Monoclinic Ag8In2Ga from first principles

This crystal was built from Ag8In3 (C2/m) by replacing 33.3% of the In by Ga in an ordered pattern.

Structure relaxed by r2SCAN in the program VASP. Relaxed separately: PBEsol (VASP) and the machine-learned potential MACE-MPA-0.

Computing times, on virtual CPUs of a shared Intel Xeon server
Method | k-points | One run
r2SCAN (VASP) | 8×8×3 | not given
r2SCAN (GPAW) | 8×8×3 | 6.8 min on 8 CPUs
PBEsol (VASP) | 8×8×3 | not given
MS0 (VASP) | 8×8×3 | not given
MACE-MPA-0 | n/a | under 1 s on 1 CPU
One run is the wall time to compute the 11-atom cell from scratch, at fixed geometry with those k-points, plus any analysis of its bands, orbitals and charges, which differs between methods.

The density of states is a broadened average over interpolated bands, and can be 20% or more from the value at the Fermi level itself.

Method | Formation energy (eV/atom) | Volume per atom (Å³) | Bulk modulus (GPa) | Density of states within 0.4 eV of E_F (states/eV per atom)
r2SCAN | −0.022 | 18.00 | n/a | 0.27
PBEsol | −0.050 | 17.38 | n/a | 0.27
MACE-MPA-0 | −0.044 | 18.62 | 72 | n/a

It has no band gap in r2SCAN.

At 0 K, MACE-MPA-0 finds no imaginary vibration in a supercell of 44 atoms. Its r2SCAN energy of mixing from Ag8In3 and Ag8Ga3 in the C2/m structure is +5 meV/atom.

The crystal is monoclinic (C2/m). Its primitive cell in POSCAR format:
Ag8In2Ga
1.0
4.6908 -2.0329 0.0064
4.6908 2.0329 0.0064
-2.9112 0 10.3781
Ag Ga In
8 1 2
Direct
0.1774 0.1774 0.2655
0.8226 0.8226 0.7345
0.2769 0.2769 0.9143
0.7231 0.7231 0.0857
0.3646 0.3646 0.548
0.6354 0.6354 0.452
0.4555 0.4555 0.1743
0.5445 0.5445 0.8257
0 0 0
0.0969 0.0969 0.6439
0.9031 0.9031 0.3561